Relaxed structures: CoSi

In CoSi, one Si atom in 16 was replaced by Al, Ga or In. All runs used one cell of 32 atoms, in which the atoms and the lattice relaxed.

Ga substituting for Si in CoSi (P213), 1 in 16, spin-polarized, relaxed in PBE (VASP):
{"group": "R3", "cell": {"a": 12.546, "c": 7.722}, "sites": [["Co", "3a", 0, 0, 0.0986], ["Co", "9b", 0.0009, 0.5011, 0.1058], ["Co", "9b", 0.0121, 0.6311, 0.6315], ["Co", "9b", 0.0135, 0.135, 0.6379], ["Co", "9b", 0.0349, 0.2143, 0.9657], ["Co", "9b", 0.1761, 0.4604, 0.9612], ["Ga", "3a", 0, 0, 0.4078], ["Si", "9b", 0.0006, 0.5009, 0.4065], ["Si", "9b", 0.0525, 0.8554, 0.197], ["Si", "9b", 0.0525, 0.3555, 0.1968], ["Si", "9b", 0.1362, 0.1148, 0.8641], ["Si", "9b", 0.1465, 0.6986, 0.1982]]}

In substituting for Si in CoSi (P213), 1 in 16, spin-polarized, relaxed in PBE (VASP):
{"group": "R3", "cell": {"a": 12.601, "c": 7.812}, "sites": [["Co", "3a", 0, 0, 0.0893], ["Co", "9b", 0.0026, 0.5031, 0.1067], ["Co", "9b", 0.011, 0.6293, 0.6318], ["Co", "9b", 0.0133, 0.1389, 0.6458], ["Co", "9b", 0.0345, 0.2139, 0.9659], ["Co", "9b", 0.1722, 0.4558, 0.9572], ["In", "3a", 0, 0, 0.4086], ["Si", "9b", 0.0006, 0.5014, 0.4059], ["Si", "9b", 0.0523, 0.3564, 0.1949], ["Si", "9b", 0.0538, 0.855, 0.1927], ["Si", "9b", 0.1373, 0.1159, 0.8642], ["Si", "9b", 0.1453, 0.7003, 0.2023]]}
